Monoclinic InSb3SeTe5 from first principles

The starting structure is that of Sb2Te3 (R-3m), with 1/4 of the Sb replaced by In and 1/6 of the Te replaced by Se in one ordered arrangement.

Structure relaxed by PBE+D3(BJ) in the program GPAW. Relaxed separately: the machine-learned potential SevenNet-0+D3(BJ).

Computing times, on virtual CPUs of a shared server
Method | k-points | One run
PBE+D3(BJ) (GPAW) | 4×6×3 | 2 min on 4 CPUs
SevenNet-0+D3(BJ) | n/a | under 1 s on 1 CPU
One run is the wall time to compute the 10-atom cell from scratch, at fixed geometry with those k-points, plus any analysis of its bands, orbitals and charges, which differs between methods.

Property | PBE+D3(BJ) | SevenNet-0+D3(BJ)
Formation energy (eV/atom) | −0.183 | −0.224
Volume per atom (Å³) | 30.02 | 30.21
Bulk modulus (GPa) | n/a | 43

It has no band gap in PBE+D3(BJ).

At 0 K, SevenNet-0+D3(BJ) finds no imaginary vibration in a supercell of 80 atoms.

The crystal is monoclinic (Pm). Its primitive cell in JSON:
{"lattice_angstrom": [[7.2754, 0.0, 0.0731], [0.0, 4.2282, 0.0], [-2.3255, 0.0, 9.7361]], "species": ["Se", "In", "Sb", "Sb", "Sb", "Te", "Te", "Te", "Te", "Te"], "fractional": [[0.9941, 0.0, 0.998], [0.6081, 0.0, 0.806], [0.3952, 0.0, 0.1969], [0.0938, 0.5, 0.8117], [0.9002, 0.5, 0.1811], [0.7865, 0.0, 0.3601], [0.2119, 0.0, 0.6408], [0.2871, 0.5, 0.3728], [0.7158, 0.5, 0.6383], [0.5074, 0.5, 0.9943]]}

In has 1 Se at 3.03 and 5 Te at 2.91 to 3.03 Å.